Crystal record: PdAuMg (I4mm)

This crystal was modelled from PdAuAg (I4mm) by replacing Ag by Mg.

How was it computed?
Our DFT code relaxed the cell in r2SCAN, with our DFT code's soft PAW datasets, plane waves to 500 eV, Gaussian smearing of 0.1 eV. A copy was also relaxed with PBEsol (our DFT code).

Computing times, on virtual CPUs of a shared AMD EPYC server
Method | k-points | One run
r2SCAN (our DFT code) | 13×13×13 | 58 s on 1 CPU
PBEsol (our DFT code) | 13×13×13 | 32 s on 1 CPU
LAK (VASP) | 13×13×13 | not given
HSE06 (our DFT code) | 11×11×11 | 54 s on 6 CPUs
One run is the wall time to compute the 3-atom cell from scratch, at fixed geometry with those k-points, plus any analysis of its bands, orbitals and charges, which differs between methods.

The cell's proportions changed by 52% as it relaxed. A machine-learned potential finds that this structure, once disturbed, distorts and gains at least 9 meV per atom. The plasma energy is the unscreened one, from the bands' slopes on the Fermi surface, which was sampled on a fine grid of its own, and not on the k-mesh. It is not the plasmon's energy, which is shifted by transitions between bands. Among metals that have been measured, Drude fits to optical data mostly come within 10% of such values for simple and noble metals. They are up to about 40% lower for transition metals and their compounds, and lower still for strongly correlated ones. The mean over directions is a root mean square. Spin-orbit coupling can matter with Au: in tests on metals with 5d elements, it lowered the plasma energy by 5% typically and 17% at most. The product ρλ of resistivity and mean free path follows from the Fermi surface alone, which was sampled on a fine grid of its own, and not on the k-mesh. It assumes one mean free path λ for all electrons, and gives neither ρ nor λ by itself. The smaller it is, the less resistivity a thin film's or wire's surfaces add. As a guide to real films it is rough: among metals that have been measured, fits to resistivity against thickness match it for some, and are larger for most, at times tenfold. The mean over directions is a harmonic one. Spin-orbit coupling can matter with Au: in tests on W and Pt, it raised ρλ by 10 to 25%.

Where are the atoms?
{"space_group": "I4mm (No. 107)", "abc_angstrom": [3.272, 3.272, 9.203], "angles": [90, 90, 90], "sites": [["Pd", "2a", 0, 0, 0.0089], ["Mg", "2a", 0, 0, 0.662], ["Au", "2a", 0, 0, 0.3294]]}

What does the calculation predict?
Method | Formation energy (eV/atom) | Volume per atom (Å³) | Drude plasma energy (mean over directions), in eV | Resistivity times mean free path, ρλ (mean over directions), in 10⁻¹⁶ Ω m²
r2SCAN | −0.527 | 16.42 | 6.45 | 11.3
PBEsol | −0.499 | 16.13 | 6.36 | 10.9

It has no band gap in r2SCAN. It has none in HSE06 either.

What is known of its stability?
At 0 K, PBEsol finds it unstable against strain.